Relaxed structures: Sc2MnGe2

Films of Sc2MnGe2 with (100) faces were cut to different thicknesses. Each has the bulk's composition, and bare surfaces. Indices refer to the conventional cell of the ordered crystal (P4/mbm). The in-plane lattice was held at the bulk's, and all atoms relaxed.

The (100) surface of Sc2MnGe2 (P4/mbm), 6.5 Å film, spin-polarized, not the ground state, relaxed in r2SCAN:
10
Lattice="6.736 0 0 0 4.0265 0 0 0 18.4672" pbc="T T F"
Sc 5.652 0 6.504
Ge 0.835 2.013 6.531
Mn 3.329 2.013 7.587
Ge 5.832 2.013 8.405
Sc 1.192 0 8.634
Sc 4.56 0 9.833
Ge 2.464 2.013 10.062
Mn 6.697 2.013 10.88
Ge 4.203 2.013 11.936
Sc 2.284 0 11.964

The (100) surface of Sc2MnGe2 (P4/mbm), 6.5 Å film, spin-polarized, not the ground state, relaxed in PBEsol:
10
Lattice="6.5017 0 0 0 4.0249 0 0 0 18.4672" pbc="T T F"
Sc 5.34 0 6.549
Ge 0.878 2.012 6.528
Mn 3.21 2.012 7.65
Ge 5.627 2.012 8.413
Sc 1.199 0 8.608
Sc 4.45 0 9.86
Ge 2.377 2.012 10.055
Mn 6.461 2.012 10.817
Sc 2.089 0 11.918
Ge 4.129 2.012 11.939

The (100) surface of Sc2MnGe2 (P4/mbm), 9.8 Å film, spin-polarized, not the ground state, relaxed in r2SCAN:
15
Lattice="6.736 0 0 0 4.0265 0 0 0 21.7182" pbc="T T F"
Sc 5.646 0 6.451
Ge 0.809 2.013 6.477
Mn 3.318 2.013 7.512
Ge 5.83 2.013 8.37
Sc 1.186 0 8.578
Sc 4.519 0 9.71
Ge 2.437 2.013 9.962
Mn 0 2.013 10.859
Ge 4.299 2.013 11.756
Sc 2.217 0 12.008
Sc 5.55 0 13.14
Ge 0.906 2.013 13.348
Mn 3.419 2.013 14.206
Ge 5.927 2.013 15.241
Sc 1.09 0 15.267

The (100) surface of Sc2MnGe2 (P4/mbm), 9.8 Å film, spin-polarized, not the ground state, relaxed in PBEsol:
15
Lattice="6.5017 0 0 0 4.0249 0 0 0 21.7182" pbc="T T F"
Ge 0.903 2.012 6.517
Sc 5.379 0 6.557
Mn 3.249 2.012 7.642
Ge 5.692 2.012 8.451
Sc 1.219 0 8.574
Sc 4.418 0 9.758
Ge 2.323 2.012 9.98
Mn 0 2.012 10.859
Ge 4.178 2.012 11.738
Sc 2.084 0 11.96
Sc 5.282 0 13.144
Ge 0.81 2.012 13.267
Mn 3.253 2.012 14.076
Sc 1.123 0 15.161
Ge 5.599 2.012 15.201

The (100) surface of Sc2MnGe2 (P4/mbm), 13.0 Å film, spin-polarized, not the ground state, relaxed in r2SCAN:
20
Lattice="6.736 0 0 0 4.0265 0 0 0 24.9692" pbc="T T F"
Sc 5.652 0 6.399
Ge 0.816 2.013 6.427
Mn 3.323 2.013 7.452
Ge 5.841 2.013 8.321
Sc 1.187 0 8.532
Sc 4.516 0 9.65
Ge 2.454 2.013 9.908
Mn 0.011 2.013 10.803
Ge 4.294 2.013 11.709
Sc 2.218 0 11.955
Sc 5.586 0 13.014
Ge 0.926 2.013 13.26
Mn 3.379 2.013 14.166
Ge 5.822 2.013 15.061
Sc 1.148 0 15.319
Sc 4.555 0 16.437
Ge 2.473 2.013 16.648
Mn 6.691 2.013 17.517
Ge 4.184 2.013 18.543
Sc 2.284 0 18.57

The (100) surface of Sc2MnGe2 (P4/mbm), 13.0 Å film, spin-polarized, not the ground state, relaxed in PBEsol:
20
Lattice="6.5017 0 0 0 4.0249 0 0 0 24.9692" pbc="T T F"
Sc 5.362 0 6.546
Ge 0.895 2.012 6.515
Mn 3.235 2.012 7.643
Ge 5.672 2.012 8.443
Sc 1.2 0 8.561
Sc 4.398 0 9.744
Ge 2.297 2.012 9.971
Mn 6.47 2.012 10.86
Ge 4.127 2.012 11.764
Sc 2.104 0 11.946
Sc 5.354 0 13.023
Ge 0.876 2.012 13.205
Mn 3.219 2.012 14.109
Ge 5.547 2.012 14.998
Sc 1.147 0 15.225
Sc 4.451 0 16.409
Ge 2.421 2.012 16.526
Mn 6.486 2.012 17.326
Sc 2.111 0 18.424
Ge 4.146 2.012 18.455
